Tetragonal Pd5InSnBi from first principles

This crystal was modelled from Ag5InSnBi (P4/mmm; itself made from Ag3In by substitution) by replacing Ag by Pd.

Method
The geometry is from r2SCAN (VASP, 500 eV cutoff) under symmetry constraints. Values from PBEsol (VASP) follow a separate relaxation.

Computing times, on virtual CPUs of a shared Intel Xeon server
Method | k-points | One run
r2SCAN (VASP) | 8×8×4 | 3.7 min on 4 CPUs
PBEsol (VASP) | 8×8×4 | 2.8 min on 1 CPU
SCAN+rVV10 (VASP) | 8×8×4 | 4.4 min on 4 CPUs
One run is the wall time to compute the 8-atom cell from scratch, at fixed geometry with those k-points, plus any analysis of its bands, orbitals and charges, which differs between methods.

The cell's proportions changed by 26% as it relaxed. A machine-learned potential finds that this structure, once disturbed, distorts and gains at least 40 meV per atom. In a related crystal, the density of states at E_F still moved on a denser k-mesh. The density of states is a broadened average over interpolated bands, and can be 20% or more from the value at the Fermi level itself.

Structure
Tetragonal, P4/mmm (No. 123), with a = 4.624 Å, c = 6.688 Å
Pd 4i (0, 1/2, 0.238), 1c (1/2, 1/2, 0)
In 1a (0, 0, 0)
Sn 1d (1/2, 1/2, 1/2)
Bi 1b (0, 0, 1/2)

Properties
Formation energy (eV/atom): r2SCAN gives −0.307, PBEsol gives −0.337
Volume per atom (Å³): r2SCAN gives 17.87, PBEsol gives 17.40
Density of states at E_F (states/eV per atom): r2SCAN gives 0.39, PBEsol gives 0.41

It has no band gap in r2SCAN, and the states at the Fermi level are mainly Pd d. The machine-learned potential SevenNet-0 has no result, as it relaxes the crystal to another structure.